Computed properties of La2Rh4ZnGe3 (P-4m2)

The starting structure is a calculated one from the Alexandria database (agm004511319).

Structure relaxed by r2SCAN in our DFT code. Relaxed separately: the hybrid HSE06 (our DFT code), PBEsol (our DFT code) and the machine-learned potential MACE-MPA-0.

Computing times, on virtual CPUs of a shared Intel Xeon server
Method | k-points | One run
r2SCAN (our DFT code) | 7×7×3 | 1.8 min on 1 CPU
PBEsol (our DFT code) | 7×7×3 | 57 s on 1 CPU
TPSS (VASP) | 7×7×3 | not given
HSEsol (our DFT code) | 7×7×3 | 2.4 min on 6 CPUs
HSE06 (our DFT code) | 7×7×3 | 2.1 min on 6 CPUs
MACE-MPA-0 | n/a | under 1 s on 1 CPU
One run is the wall time to compute the 10-atom cell from scratch, at fixed geometry with those k-points, plus any analysis of its bands, orbitals and charges, which differs between methods.

HSE06 tends to make a metal's bands too wide and its moments too large, so a GGA is often nearer to measurement. The density of states is a broadened average over interpolated bands, and can be 20% or more from the value at the Fermi level itself.

Property | r2SCAN | HSE06 | PBEsol | MACE-MPA-0
Formation energy (eV/atom) | −0.897 | −1.010 | −0.843 | −0.857
Volume per atom (Å³) | 18.52 | 18.39 | 18.11 | 18.93
Bulk modulus (GPa) | n/a | n/a | 141 | 109
Density of states at E_F (states/eV per atom) | 0.65 | 0.54 | 0.67 | n/a
Shear modulus (GPa) | n/a | n/a | 36 | 31
Debye temperature from elasticity (K) | n/a | n/a | 256 | 240
Highest phonon at Γ (cm⁻¹) | 247 | n/a | 257 | 210

It has no band gap in r2SCAN. It has none in HSEsol or HSE06 either.

At 0 K, r2SCAN finds no imaginary vibration at the zone centre.

data_La2Rh4ZnGe3
_symmetry_space_group_name_H-M 'P-4m2'
_symmetry_Int_Tables_number 115
_cell_length_a 4.254
_cell_length_b 4.254
_cell_length_c 10.238
_cell_angle_alpha 90
_cell_angle_beta 90
_cell_angle_gamma 90
loop_
_atom_site_label
_atom_site_fract_x
_atom_site_fract_y
_atom_site_fract_z
Zn1 0.5 0.5 0.5
Ge1 0 0 0.5
Ge2 0.5 0 0.1266
Rh1 0 0 0
Rh2 0.5 0.5 0
Rh3 0.5 0 0.3683
La1 0 0.5 0.2541